Ta2Re (I4/mmm)

Ta2Re was modelled from Ta2Cr (I4/mmm) by replacing Cr by Re.

The geometry is from r2SCAN (our DFT code, 500 eV cutoff) under symmetry constraints. Single-point runs followed with RPA@r2SCAN (VASP). Values from the hybrid HSE06 (our DFT code) and PBEsol (our DFT code) follow a separate relaxation.

Computing times, on virtual CPUs of a shared AMD EPYC server
Method | k-points | One run
r2SCAN (our DFT code) | 12×12×12 | 29 s on 1 CPU
r2SCAN (GPAW) | 12×12×12 | not given
PBEsol (our DFT code) | 12×12×12 | 21 s on 1 CPU
MS-PBEl (VASP) | 12×12×12 | not given
r2SCAN+rVV10 (our DFT code) | 12×12×12 | 18 s on 1 CPU
HSE06 (our DFT code) | 10×10×10 | 35 s on 4 CPUs
HSE12 (our DFT code) | 10×10×10 | 30 s on 4 CPUs
RPA@r2SCAN (VASP) | n/a | not given
One run is the wall time to compute the 3-atom cell from scratch, at fixed geometry with those k-points, plus any analysis of its bands, orbitals and charges, which differs between methods. The RPA's time for a cell covers about twenty starts of its program, on the primitive cell and several k-meshes, which count as one run.

The RPA's numerical error is about 5 meV per atom in a crystal with a clear gap and 15 in one without, or at times three times that, so it doesn't resolve smaller differences. The Fermi velocity is from interpolated bands, which at times puts it 10 to 20% too low. HSE06 tends to make a metal's bands too wide and its moments too large, so a GGA is often nearer to measurement. The density of states is a broadened average over interpolated bands, and can be 20% or more from the value at the Fermi level itself.

The crystal is tetragonal (I4/mmm). Its primitive cell in POSCAR format:
Ta2Re
1.0
-2.2616 0 -2.2616
2.2616 0 -2.2616
0 -4.9131 2.2616
Re Ta
1 2
Direct
0 0 0
0.66 0.66 0.3201
0.34 0.34 0.6799

Property | r2SCAN | HSE06 | PBEsol | RPA@r2SCAN
Formation energy (eV/atom) | −0.405 | −0.487 | −0.337 | −0.373
Volume per atom (Å³) | 16.75 | 16.73 | 16.47 | n/a
Bulk modulus (GPa) | 262 | 269 | 267 | n/a
Density of states at E_F (states/eV per atom) | 0.33 | 0.27 | 0.36 | n/a
Shear modulus (GPa) | 136 | 150 | 132 | n/a
Debye temperature from elasticity (K) | 355 | 372 | 349 | n/a
Highest phonon at Γ (cm⁻¹) | n/a | 221 | 208 | n/a
Mean Fermi velocity (10⁵ m/s) | 7.6 | 8.6 | 7.7 | n/a

It has no band gap in r2SCAN. It has none in HSE06 or HSE12 either. The machine-learned potential SevenNet-0 disagrees on the shear modulus, giving 34 GPa.

At 0 K, PBEsol finds no imaginary vibration at the zone centre.